Relaxed structures: AuInSn2

In AuInSn2, every In atom was replaced by Al, Pd or Bi. Each began in the structure of AuInSn2, and the atoms and the lattice relaxed within its symmetry.

AuInSn2 (P-3m1), unstable to distortion according to a learned potential, relaxed in PBEsol (VASP):
{"group": "P-3m1", "cell": {"a": 4.472, "c": 5.933}, "sites": [["Au", "1a", 0, 0, 0], ["In", "1b", 0, 0, 0.5], ["Sn", "2d", "1/3", "2/3", 0.1959]]}

AuPdSn2 (P-3m1), relaxed in PBEsol (VASP):
{"group": "P-3m1", "cell": {"a": 4.165, "c": 5.569}, "sites": [["Au", "1a", 0, 0, 0], ["Pd", "1b", 0, 0, 0.5], ["Sn", "2d", "1/3", "2/3", 0.2653]]}

AuAlSn2 (P-3m1), held on the lattice of AuInSn2, relaxed in PBEsol (VASP):
{"group": "P-3m1", "cell": {"a": 4.472, "c": 5.934}, "sites": [["Al", "1b", 0, 0, 0.5], ["Au", "1a", 0, 0, 0], ["Sn", "2d", "1/3", "2/3", 0.2229]]}
